Relaxed structures: BaAg2SiSe2Te2

One point defect at a time was put into BaAg2SiSe2Te2: Si vacancy; Si-on-Te antisite; Ba vacancy. The perfect cell has 32 atoms. Its lattice was held, and the atoms relaxed.

A neutral Si vacancy in BaAg2SiSe2Te2 (C2), 32-atom cell, relaxed in r2SCAN:
31
Lattice="-10.1615 0 -0.0305 -0.4036 0 -10.8391 4.879 -8.5511 -5.4043" pbc="T T T"
Se 3.928 -8.43 -13.583
Ba -3.045 -7.157 -13.556
Se 0.143 -8.43 -13.5
Si 2.036 -7.185 -13.541
Se -1.172 -4.169 -13.372
Te 1.931 -5.721 -11.475
Te -3.413 -1.412 -11.511
Ag -5.637 -4.906 -11.222
Ag -0.806 -0.394 -10.849
Ag -0.725 -4.733 -10.723
Te -3.242 -5.738 -10.171
Ag -5.762 -2.16 -10.095
Te -8.519 -1.816 -10.118
Se 0.43 -3.605 -8.616
Se -0.933 -8.407 -8.362
Si -2.843 -7.212 -8.137
Ba 2.238 -6.846 -8.122
Ba -2.843 -2.706 -8.137
Se -4.753 -8.407 -7.911
Se -6.116 -3.605 -7.657
Ag 0.076 -2.16 -6.179
Te -7.329 -1.816 -6.186
Te -2.445 -5.738 -6.103
Ag -4.961 -4.733 -5.551
Ag -4.88 -0.394 -5.424
Ag -0.049 -4.906 -5.052
Te 2.545 -5.721 -4.768
Te -2.274 -1.412 -4.763
Se -4.514 -4.169 -2.902
Si -2.641 -2.885 -2.717
Ba -7.722 -2.715 -2.733

A neutral Si vacancy in BaAg2SiSe2Te2 (C2), 32-atom cell, relaxed in PBEsol:
31
Lattice="-9.9426 0 0.0776 -0.2801 0 -10.6349 4.8312 -8.379 -5.3563" pbc="T T T"
Se 0.232 -8.327 -13.318
Se 4.039 -8.327 -13.309
Si 2.135 -7.07 -13.313
Ba -2.836 -7.02 -13.274
Se -0.97 -4.117 -13.092
Te 1.91 -5.618 -11.262
Te -3.244 -1.35 -11.238
Ag -5.528 -4.62 -10.955
Ag -0.713 -0.322 -10.585
Ag -0.706 -4.664 -10.46
Te -3.193 -5.64 -9.985
Te -8.282 -1.824 -9.857
Ag -5.552 -1.998 -9.787
Se 0.52 -3.627 -8.411
Se -0.794 -8.279 -8.267
Si -2.696 -7.075 -7.957
Ba 2.276 -6.711 -7.996
Ba -2.696 -2.72 -7.957
Se -4.598 -8.279 -7.647
Se -5.912 -3.627 -7.503
Ag 0.161 -1.998 -6.127
Te -7.052 -1.824 -5.979
Te -2.199 -5.64 -5.929
Ag -4.686 -4.664 -5.453
Ag -4.678 -0.322 -5.328
Ag 0.137 -4.62 -4.959
Te 2.641 -5.618 -4.729
Te -2.147 -1.35 -4.675
Se -4.422 -4.117 -2.822
Si -2.556 -2.818 -2.639
Ba -7.527 -2.684 -2.601

A neutral Si-on-Te antisite in BaAg2SiSe2Te2 (C2), 32-atom cell, relaxed in r2SCAN:
32
Lattice="-10.1615 0 -0.0305 -0.4036 0 -10.8391 4.879 -8.5511 -5.4043" pbc="T T T"
Ba -2.939 -7.052 -13.554
Se 3.939 -8.471 -13.541
Se -4.895 -4.203 -13.46
Si 1.97 -7.261 -13.41
Te 2.153 -5.706 -11.457
Te -2.903 -1.526 -11.49
Ag -5.575 -1.177 -11.202
Ag -5.436 -4.234 -10.844
Ag -10.554 -0.014 -10.843
Ag -0.386 -5.235 -10.622
Te -2.996 -5.841 -10.218
Te -8.068 -1.466 -10.188
Se -0.948 -8.498 -8.263
Se -6.06 -4.228 -8.261
Si -7.976 -2.976 -8.151
Se -4.75 -8.502 -8.056
Si -2.855 -7.251 -8.114
Ba 2.241 -7.08 -8.145
Se 0.307 -4.308 -8.085
Ba -2.878 -2.859 -8.137
Se -4.758 -0.023 -7.952
Te -2.624 -5.774 -6.075
Si -8.045 -1.885 -6.101
Ag -0.223 -1.124 -5.755
Ag -5.845 -0.944 -5.527
Ag 0.497 -3.756 -5.268
Ag -5.165 -5.527 -5.236
Te -2.851 -1.452 -4.798
Te 2.36 -5.881 -4.747
Se -0.719 -4.221 -2.856
Si -2.588 -2.94 -2.767
Ba -7.69 -2.723 -2.694

A neutral Si-on-Te antisite in BaAg2SiSe2Te2 (C2), 32-atom cell, relaxed in PBEsol:
32
Lattice="-9.9426 0 0.0776 -0.2801 0 -10.6349 4.8312 -8.379 -5.3563" pbc="T T T"
Ba -2.745 -7.01 -13.222
Si 2.106 -7.15 -13.141
Se -4.66 -4.169 -13.122
Te 2.225 -5.572 -11.205
Te -2.659 -1.496 -11.159
Ag -5.322 -1.162 -11.012
Ag -0.373 -4.903 -10.731
Ag -5.265 -4.104 -10.538
Te -2.882 -5.652 -10.024
Te -7.802 -1.43 -10.026
Se -0.796 -8.346 -8.146
Se 0.318 -4.252 -8.077
Si -2.703 -7.096 -7.954
Ba 2.275 -6.933 -7.986
Se -5.836 -4.122 -7.969
Se -4.595 -8.371 -7.928
Si -7.771 -2.881 -7.944
Ba -2.713 -2.817 -7.895
Se -0.768 -0.001 -7.898
Se -4.59 -0.086 -7.748
Te -2.447 -5.683 -5.866
Si -7.825 -1.847 -5.878
Ag -0.133 -1.026 -5.419
Ag -5.612 -0.932 -5.379
Ag 0.494 -3.759 -5.317
Ag -5.095 -8.282 -5.243
Ag -4.952 -5.346 -5.02
Te 2.38 -5.787 -4.691
Te -2.77 -1.405 -4.652
Se -0.619 -4.2 -2.797
Si -2.483 -2.893 -2.64
Ba -7.477 -2.726 -2.633

A neutral Ba vacancy in BaAg2SiSe2Te2 (C2), 32-atom cell, relaxed in r2SCAN:
31
Lattice="-10.1615 0 -0.0305 -0.4036 0 -10.8391 4.879 -8.5511 -5.4043" pbc="T T T"
Ag -5.527 -8.507 -16.208
Si 2.036 -7.361 -13.541
Se -4.97 -4.076 -13.391
Te 2.053 -5.859 -11.506
Ag -0.678 -5.662 -11.526
Te -2.857 -1.461 -11.462
Ag -0.562 -8.507 -10.905
Ag -5.532 -4.263 -10.827
Ag -5.404 -1.165 -10.604
Te -3.08 -5.874 -10.309
Te -8.036 -1.606 -10.248
Se -0.959 -8.437 -8.291
Se -6.031 -4.256 -8.247
Si -7.924 -2.991 -8.152
Se -0.919 -0.025 -8.211
Si -2.843 -7.142 -8.137
Ba 2.238 -7.068 -8.122
Ba -2.843 -2.921 -8.137
Se -4.767 -0.025 -8.063
Se -4.727 -8.437 -7.982
Se 0.345 -4.256 -8.026
Te -7.812 -1.606 -6.057
Te -2.606 -5.874 -5.965
Ag -0.282 -1.165 -5.67
Ag -0.154 -4.263 -5.447
Te -2.829 -1.461 -4.812
Te 2.423 -5.859 -4.738
Ag -5.008 -5.662 -4.747
Se -0.716 -4.076 -2.883
Si -2.641 -2.879 -2.717
Ba -7.722 -2.792 -2.733

A neutral Ba vacancy in BaAg2SiSe2Te2 (C2), 32-atom cell, relaxed in PBEsol:
31
Lattice="-9.9426 0 0.0776 -0.2801 0 -10.6349 4.8312 -8.379 -5.3563" pbc="T T T"
Si 2.135 -7.24 -13.313
Se -4.746 -4.024 -13.085
Te 2.185 -5.748 -11.272
Ag -0.497 -5.457 -11.231
Te -2.629 -1.422 -11.165
Ag -0.446 -8.278 -10.678
Ag -5.304 -4.129 -10.545
Ag -5.181 -1.086 -10.42
Te -2.919 -5.789 -10.159
Te -7.773 -1.575 -10.02
Se -0.815 -8.314 -8.069
Si -2.696 -7.003 -7.957
Ba 2.276 -6.962 -7.996
Se -5.774 -4.211 -7.992
Ba -2.696 -2.889 -7.957
Se -0.763 -0.063 -8.041
Se 0.383 -4.211 -7.922
Si -7.667 -2.939 -7.918
Se -4.629 -0.063 -7.873
Se -4.576 -8.314 -7.844
Te -2.472 -5.789 -5.754
Te -7.561 -1.575 -5.816
Ag -0.21 -1.086 -5.493
Ag -0.087 -4.129 -5.369
Ag -4.946 -8.278 -5.235
Te 2.366 -5.748 -4.719
Ag -4.894 -5.457 -4.683
Te -2.762 -1.422 -4.748
Se -0.646 -4.024 -2.829
Ba -7.527 -2.778 -2.6
Si -2.556 -2.807 -2.639
